PoSe3 (Im-3m)

PoSe3 was derived from Po (Pm-3m) by replacing 75% of the Po by Se in an ordered pattern.

Method
We optimised the atoms and lattice with plane-wave r2SCAN in our DFT code, keeping the symmetry. For comparison we relaxed it with the hybrid HSE06 (our DFT code) and PBEsol (our DFT code).

Computing times, on virtual CPUs of a shared AMD EPYC server
Method | k-points | One run
r2SCAN (our DFT code) | 8×8×8 | 26 s on 1 CPU
r2SCAN (VASP) | 8×8×8 | not given
PBEsol (our DFT code) | 8×8×8 | 20 s on 1 CPU
r2SCAN+SOC (VASP) | 8×8×8 | not given
HSE06 (our DFT code) | 7×7×7 | 67 s on 8 CPUs
RPA@r2SCAN (VASP) | n/a | not given
One run is the wall time to compute the 4-atom cell from scratch, at fixed geometry with those k-points, plus any analysis of its bands, orbitals and charges, which differs between methods. The RPA's time for a cell covers about twenty starts of its program, on the primitive cell and several k-meshes, which count as one run.

r2SCAN: This metal's shear constants change too much with the k-mesh or smearing to give. Spin-orbit coupling splits the 6p bands of Po by 2 eV or more, so the gaps, masses and densities of states of a method without it are rough. HSE06 tends to make a metal's bands too wide and its moments too large, so a GGA is often nearer to measurement. The density of states is a broadened average over interpolated bands, and can be 20% or more from the value at the Fermi level itself.

Structure
The crystal is cubic (Im-3m). Its primitive cell in JSON:
{"lattice_angstrom": [[2.9618, 2.9618, 2.9618], [-2.9618, 2.9618, -2.9618], [-2.9618, -2.9618, 2.9618]], "species": ["Se", "Se", "Se", "Po"], "fractional": [[0.0, 0.0, 0.0], [0.0, 0.5, 0.5], [0.5, 0.0, 0.5], [0.5, 0.5, 0.0]]}

Stability
At 0 K, PBEsol finds no imaginary vibration at the zone centre, though the machine-learned potential PET-MAD-S 1.6 finds it unstable, with imaginary vibration in a supercell of 32 atoms (down to 104i cm⁻¹). In r2SCAN it is unstable against its elements. The RPA's numerical error is about 5 meV per atom in a crystal with a clear gap and 15 in one without, or at times three times that, so it doesn't resolve smaller differences. In RPA@r2SCAN (VASP), at the r2SCAN geometry, this crystal's formation energy from the elements is 0.197 eV/atom, and its energy of mixing from Po and Se in the Pm-3m structure is −21.8 meV/atom.

Properties
Property | Method and value
Formation energy (eV/atom) | r2SCAN gives 0.198, HSE06 gives 0.292, PBEsol gives 0.093
Volume per atom (Å³) | r2SCAN gives 25.98, HSE06 gives 25.33, PBEsol gives 25.18
Bulk modulus (GPa) | r2SCAN gives 68, HSE06 gives 73, PBEsol gives 72
Density of states within 0.4 eV of E_F (states/eV per atom) | r2SCAN gives 0.59, HSE06 gives 0.54, PBEsol gives 0.59

It has no band gap in r2SCAN, and the states at the Fermi level are mainly Se p and Po p. It has none in HSE06 either.